Relaxed structures: Mn3Ir

The outermost plane of Mn on both faces of a (0001) film of Mn3Ir was replaced by Mg or Al. The film has 16 atoms in its cell. They relaxed, at the in-plane lattice that an earlier step gave it.

A (0001) film of Mn3Ir, about 8 Å thick, relaxed in PBE (VASP):
16
Lattice="5.1668 0 0 -2.5834 4.4745 0 0 0 19.0611" pbc="T T F"
Ir 2.583 1.492 6.499
Mn 0 1.429 6.594
Mn -1.346 3.76 6.594
Mn 1.346 3.76 6.594
Mn 1.202 0.694 8.455
Mn 3.964 0.694 8.455
Mn 2.583 3.086 8.455
Ir 0 2.983 8.552
Ir 2.583 1.492 10.509
Mn 0 1.388 10.607
Mn -1.381 3.78 10.607
Mn 1.381 3.78 10.607
Mn 1.237 0.714 12.467
Mn 3.929 0.714 12.467
Mn 2.583 3.046 12.467
Ir 0 2.983 12.562

A (0001) film of Mn3Ir, about 8 Å thick, with Mg for the outermost Mn, relaxed in PBE (VASP):
16
Lattice="5.1668 0 0 -2.5834 4.4745 0 0 0 19.0599" pbc="T T F"
Mg 0 1.489 6.022
Mg -1.294 3.73 6.022
Mg 1.294 3.73 6.022
Ir 2.583 1.492 6.687
Ir 0 2.983 8.446
Mn 1.157 0.668 8.602
Mn 4.01 0.668 8.602
Mn 2.583 3.139 8.602
Mn 0 1.335 10.458
Mn -1.427 3.807 10.458
Mn 1.427 3.807 10.458
Ir 2.583 1.492 10.614
Ir 0 2.983 12.373
Mg 1.289 0.744 13.038
Mg 3.877 0.744 13.038
Mg 2.583 2.986 13.038

A (0001) film of Mn3Ir, about 8 Å thick, with Al for the outermost Mn, relaxed in PBE (VASP):
16
Lattice="5.1668 0 0 -2.5834 4.4745 0 0 0 19.0599" pbc="T T F"
Al 0 1.495 6.281
Al -1.289 3.727 6.281
Al 1.289 3.727 6.281
Ir 2.583 1.492 6.457
Ir 0 2.983 8.52
Mn 1.184 0.684 8.582
Mn 3.983 0.684 8.582
Mn 2.583 3.107 8.582
Mn 0 1.367 10.478
Ir 2.583 1.492 10.54
Mn -1.399 3.791 10.478
Mn 1.399 3.791 10.478
Ir 0 2.983 12.603
Al 1.294 0.747 12.779
Al 3.872 0.747 12.779
Al 2.583 2.98 12.779
